Crystal record: In3Ga2ScN6 (P3m1)

This crystal was built from In3Ga2AlN6 (P3m1; itself made from InN by substitution) by replacing Al by Sc.

PBE: plane-wave DFT (VASP), gave the structure
PET-OMAD-S: machine-learned potential, relaxed for itself
LAK: meta-GGA DFT (VASP), at the PBE geometry

Computing times, on virtual CPUs of a shared server
Method | k-points | One run
PBE (VASP) | 11×11×2 | 5.3 min on 1 CPU
LAK (VASP) | 11×11×2 | 36 min on 2 CPUs
PET-OMAD-S | n/a | under 1 s on 1 CPU
One run is the wall time to compute the 12-atom cell from scratch, at fixed geometry with those k-points, plus any analysis of its bands, orbitals and charges, which differs between methods.

The crystal is trigonal (P3m1). Its primitive cell in extended XYZ format, in Å:
12
Lattice="1.7274 -2.9919 0 1.7274 2.9919 0 0 0 16.7332" pbc="T T T"
N 1.727 0.997 5.055
N 1.727 -0.997 2.077
N 1.727 0.997 10.356
N 1.727 -0.997 7.818
N 1.727 0.997 15.859
N 1.727 -0.997 13.333
Sc 1.727 -0.997 5.698
Ga 1.727 0.997 8.402
Ga 1.727 0.997 13.903
In 1.727 0.997 2.864
In 1.727 -0.997 16.627
In 1.727 -0.997 11.124

Property | Method and value
Band gap (eV) | PBE gives 0.44, LAK gives 1.05
Formation energy (eV/atom) | PBE gives −0.317, PET-OMAD-S gives −0.442
Volume per atom (Å³) | PBE gives 14.41, PET-OMAD-S gives 13.91
Bulk modulus (GPa) | PET-OMAD-S gives 143
Harmonic-mean electron mass (m_e) | PBE gives 0.088
Harmonic-mean hole mass (m_e) | PBE gives 0.28

In PBE the gap is direct; the valence edge is mainly N p; the conduction edge is mainly N s and In s. The tight-binding model GFN1-xTB has no result, as it failed a test of convergence.

At 0 K, PET-OMAD-S finds no imaginary vibration in a supercell of 48 atoms.